Relaxed structures: RhCo

Biaxial strain was applied to RhCo in the (11-20) plane. Positive strain is tensile. The atoms and the rest of the lattice relaxed, so that the only stress is the imposed one.

RhCo (P-6m2), +0.5% biaxial strain in the (11-20) plane, spin-polarized, relaxed in PBEsol:
{"group": "Amm2", "cell": {"a": 4.161, "b": 2.611, "c": 4.559}, "sites": [["Co", "2a", 0, 0, 0.3328], ["Rh", "2b", 0.5, 0, 0.0005]]}

RhCo (P-6m2), +1% biaxial strain in the (11-20) plane, spin-polarized, relaxed in PBEsol:
{"group": "Amm2", "cell": {"a": 4.182, "b": 2.603, "c": 4.582}, "sites": [["Co", "2a", 0, 0, 0.3323], ["Rh", "2b", 0.5, 0, 0.001]]}

RhCo (P-6m2), +1.5% biaxial strain in the (11-20) plane, spin-polarized, relaxed in PBEsol:
{"group": "Amm2", "cell": {"a": 4.203, "b": 2.595, "c": 4.605}, "sites": [["Co", "2a", 0, 0, 0.3319], ["Rh", "2b", 0.5, 0, 0.0014]]}

RhCo (P-6m2), +1.5% biaxial strain in the (11-20) plane, other dimensions held, spin-polarized, relaxed in PBEsol:
{"group": "Amm2", "cell": {"a": 4.203, "b": 2.619, "c": 4.605}, "sites": [["Co", "2a", 0, 0, 0.3325], ["Rh", "2b", 0.5, 0, 0.0009]]}
